Relaxed structures: Cu6InO8

The amount of C in Cu6InO8 was varied, by putting it in place of one O atom in cells of 60 and 15 atoms. In each cell the atoms and the lattice relaxed.

Cu6InO8 (Fm-3m), relaxed in LDA+U (GPAW):
{"group": "Fm-3m", "cell": {"a": 9.027}, "sites": [["Cu", "24d", 0, 0.25, 0.25], ["In", "4a", 0, 0, 0], ["O", "32f", 0.1427, 0.1427, 0.1427]]}

Cu6InO8 (Fm-3m), relaxed in r2SCAN+D3(BJ) (our DFT code):
{"group": "Fm-3m", "cell": {"a": 9.104}, "sites": [["Cu", "24d", 0, 0.25, 0.25], ["In", "4a", 0, 0, 0], ["O", "32f", 0.143, 0.143, 0.143]]}

Cu6InO8 (Fm-3m), relaxed in HSE12 (our DFT code):
{"group": "Fm-3m", "cell": {"a": 9.124}, "sites": [["Cu", "24d", 0, 0.25, 0.25], ["In", "4a", 0, 0, 0], ["O", "32f", 0.143, 0.143, 0.143]]}

C substituting for O in Cu6InO8 (Fm-3m), 3.12% C, relaxed in r2SCAN (our DFT code):
{"group": "R3m", "cell": {"a": 12.908, "c": 15.866}, "sites": [["C", "3a", 0, 0, 0.1482], ["Cu", "9b", 0.0825, 0.165, 0.1697], ["Cu", "9b", 0.0835, 0.1671, 0.6657], ["Cu", "9b", 0.1672, 0.0836, 0.8317], ["Cu", "9b", 0.1686, 0.0843, 0.3337], ["Cu", "18c", 0.0001, 0.2498, 0.5], ["Cu", "18c", 0.0848, 0.4178, 0.6672], ["In", "3a", 0, 0, 0.9947], ["In", "9b", 0.1672, 0.3344, 0.3331], ["O", "3a", 0, 0, 0.8538], ["O", "9b", 0.0012, 0.5006, 0.142], ["O", "9b", 0.0712, 0.1423, 0.2861], ["O", "9b", 0.093, 0.1861, 0.0497], ["O", "9b", 0.1432, 0.0716, 0.7128], ["O", "9b", 0.1679, 0.3357, 0.1917], ["O", "9b", 0.1896, 0.0948, 0.95], ["O", "18c", 0.0254, 0.2636, 0.6188], ["O", "18c", 0.0943, 0.403, 0.0481]]}

C substituting for O in Cu6InO8 (Fm-3m), 3.12% C, relaxed in PBEsol (our DFT code):
{"group": "R3m", "cell": {"a": 12.889, "c": 15.845}, "sites": [["C", "3a", 0, 0, 0.1481], ["Cu", "9b", 0.0824, 0.1649, 0.1693], ["Cu", "9b", 0.0835, 0.1669, 0.6659], ["Cu", "9b", 0.1672, 0.0836, 0.8319], ["Cu", "9b", 0.1684, 0.0842, 0.3337], ["Cu", "18c", 0, 0.2496, 0.5], ["Cu", "18c", 0.0846, 0.4177, 0.6672], ["In", "3a", 0, 0, 0.9952], ["In", "9b", 0.1672, 0.3343, 0.333], ["O", "3a", 0, 0, 0.8543], ["O", "9b", 0.0012, 0.5006, 0.142], ["O", "9b", 0.071, 0.142, 0.286], ["O", "9b", 0.0932, 0.1864, 0.0494], ["O", "9b", 0.1431, 0.0715, 0.7131], ["O", "9b", 0.1676, 0.3352, 0.1915], ["O", "9b", 0.1899, 0.0949, 0.9502], ["O", "18c", 0.0251, 0.2632, 0.6188], ["O", "18c", 0.0944, 0.4032, 0.048]]}

C substituting for O in Cu6InO8 (Fm-3m), 3.12% C, relaxed in r2SCAN+D3(BJ) (our DFT code):
{"group": "R3m", "cell": {"a": 12.871, "c": 15.817}, "sites": [["C", "3a", 0, 0, 0.1479], ["Cu", "9b", 0.0825, 0.165, 0.1695], ["Cu", "9b", 0.0835, 0.167, 0.6658], ["Cu", "9b", 0.1672, 0.0836, 0.8318], ["Cu", "9b", 0.1686, 0.0843, 0.3336], ["Cu", "18c", 0.0001, 0.2498, 0.5], ["Cu", "18c", 0.0847, 0.4178, 0.6673], ["In", "3a", 0, 0, 0.995], ["In", "9b", 0.1672, 0.3344, 0.3331], ["O", "3a", 0, 0, 0.8539], ["O", "9b", 0.0012, 0.5006, 0.142], ["O", "9b", 0.0711, 0.1423, 0.2861], ["O", "9b", 0.0932, 0.1864, 0.0496], ["O", "9b", 0.1431, 0.0715, 0.7129], ["O", "9b", 0.1678, 0.3356, 0.1916], ["O", "9b", 0.1897, 0.0948, 0.9501], ["O", "18c", 0.0254, 0.2635, 0.6188], ["O", "18c", 0.0943, 0.4031, 0.0481]]}

C substituting for O in Cu6InO8 (Fm-3m), 3.12% C, relaxed in HSE12 (our DFT code):
{"group": "R3m", "cell": {"a": 12.897, "c": 15.867}, "sites": [["C", "3a", 0, 0, 0.1487], ["Cu", "9b", 0.0831, 0.1662, 0.1713], ["Cu", "9b", 0.084, 0.168, 0.6652], ["Cu", "9b", 0.1673, 0.0836, 0.8305], ["Cu", "9b", 0.1702, 0.0851, 0.3335], ["Cu", "18c", 0.0005, 0.2503, 0.5003], ["Cu", "18c", 0.086, 0.4191, 0.6675], ["In", "3a", 0, 0, 0.994], ["In", "9b", 0.1673, 0.3346, 0.3332], ["O", "3a", 0, 0, 0.8493], ["O", "9b", 0.003, 0.5015, 0.1408], ["O", "9b", 0.072, 0.144, 0.2862], ["O", "9b", 0.0913, 0.1825, 0.0526], ["O", "9b", 0.1442, 0.0721, 0.7118], ["O", "9b", 0.1696, 0.3391, 0.1926], ["O", "9b", 0.1859, 0.093, 0.9478], ["O", "18c", 0.0268, 0.2662, 0.6187], ["O", "18c", 0.0928, 0.4, 0.0488]]}

C substituting for O in Cu6InO8 (Fm-3m), 3.12% C, relaxed in HSE06 (our DFT code):
{"group": "R3m", "cell": {"a": 12.932, "c": 15.909}, "sites": [["C", "3a", 0, 0, 0.1488], ["Cu", "9b", 0.0829, 0.1659, 0.1708], ["Cu", "9b", 0.0837, 0.1675, 0.6653], ["Cu", "9b", 0.1672, 0.0836, 0.8309], ["Cu", "9b", 0.1696, 0.0848, 0.3334], ["Cu", "18c", 0.0004, 0.25, 0.5002], ["Cu", "18c", 0.0857, 0.4187, 0.6675], ["In", "3a", 0, 0, 0.9937], ["In", "9b", 0.1673, 0.3346, 0.3331], ["O", "3a", 0, 0, 0.851], ["O", "9b", 0.0023, 0.5012, 0.1412], ["O", "9b", 0.0716, 0.1433, 0.2861], ["O", "9b", 0.0914, 0.1828, 0.0519], ["O", "9b", 0.1441, 0.072, 0.7119], ["O", "9b", 0.169, 0.338, 0.1926], ["O", "9b", 0.1872, 0.0936, 0.9484], ["O", "18c", 0.0265, 0.2652, 0.6188], ["O", "18c", 0.0935, 0.4013, 0.0485]]}

C substituting for O in Cu6InO8 (Fm-3m), 12.5% C, relaxed in r2SCAN (our DFT code):
{"group": "R3m", "cell": {"a": 6.462, "c": 15.947}, "sites": [["C", "3a", 0, 0, 0.147], ["Cu", "9b", 0.1679, 0.3358, 0.3337], ["Cu", "9b", 0.169, 0.3379, 0.8347], ["In", "3a", 0, 0, 0.9942], ["O", "3a", 0, 0, 0.857], ["O", "9b", 0.0406, 0.5203, 0.3818], ["O", "9b", 0.1927, 0.3855, 0.9505]]}

C substituting for O in Cu6InO8 (Fm-3m), 12.5% C, relaxed in PBEsol (our DFT code):
{"group": "R3m", "cell": {"a": 6.447, "c": 15.94}, "sites": [["C", "3a", 0, 0, 0.1474], ["Cu", "9b", 0.1678, 0.3356, 0.3337], ["Cu", "9b", 0.169, 0.3379, 0.8345], ["In", "3a", 0, 0, 0.9944], ["O", "3a", 0, 0, 0.8567], ["O", "9b", 0.0406, 0.5203, 0.3818], ["O", "9b", 0.1928, 0.3857, 0.9505]]}

C substituting for O in Cu6InO8 (Fm-3m), 12.5% C, relaxed in LDA+U (GPAW):
{"group": "R3m", "cell": {"a": 6.393, "c": 15.731}, "sites": [["C", "3a", 0, 0, 0.147], ["Cu", "9b", 0.1678, 0.3357, 0.3337], ["Cu", "9b", 0.168, 0.336, 0.8345], ["In", "3a", 0, 0, 0.9943], ["O", "3a", 0, 0, 0.8572], ["O", "9b", 0.0384, 0.5192, 0.382], ["O", "9b", 0.1929, 0.3858, 0.9503]]}

C substituting for O in Cu6InO8 (Fm-3m), 12.5% C, relaxed in r2SCAN+D3(BJ) (our DFT code):
{"group": "R3m", "cell": {"a": 6.446, "c": 15.875}, "sites": [["C", "3a", 0, 0, 0.1464], ["Cu", "9b", 0.1679, 0.3358, 0.3337], ["Cu", "9b", 0.1689, 0.3378, 0.8347], ["In", "3a", 0, 0, 0.9945], ["O", "3a", 0, 0, 0.8571], ["O", "9b", 0.0414, 0.5207, 0.3817], ["O", "9b", 0.1928, 0.3856, 0.9506]]}

C substituting for O in Cu6InO8 (Fm-3m), 12.5% C, relaxed in HSE12 (our DFT code):
{"group": "R3m", "cell": {"a": 6.502, "c": 15.697}, "sites": [["C", "3a", 0, 0, 0.856], ["Cu", "9b", 0.0041, 0.502, 0.4982], ["Cu", "9b", 0.0041, 0.502, 0.0001], ["In", "3a", 0, 0, 0.0046], ["O", "3a", 0, 0, 0.1413], ["O", "9b", 0.056, 0.528, 0.3828], ["O", "9b", 0.1868, 0.3736, 0.9515]]}

C substituting for O in Cu6InO8 (Fm-3m), 12.5% C, relaxed in HSE06 (our DFT code):
{"group": "R3m", "cell": {"a": 6.47, "c": 16.025}, "sites": [["C", "3a", 0, 0, 0.1495], ["Cu", "9b", 0.1685, 0.337, 0.835], ["Cu", "9b", 0.1697, 0.3394, 0.333], ["In", "3a", 0, 0, 0.9929], ["O", "3a", 0, 0, 0.8568], ["O", "9b", 0.0319, 0.516, 0.3833], ["O", "9b", 0.1936, 0.3873, 0.949]]}
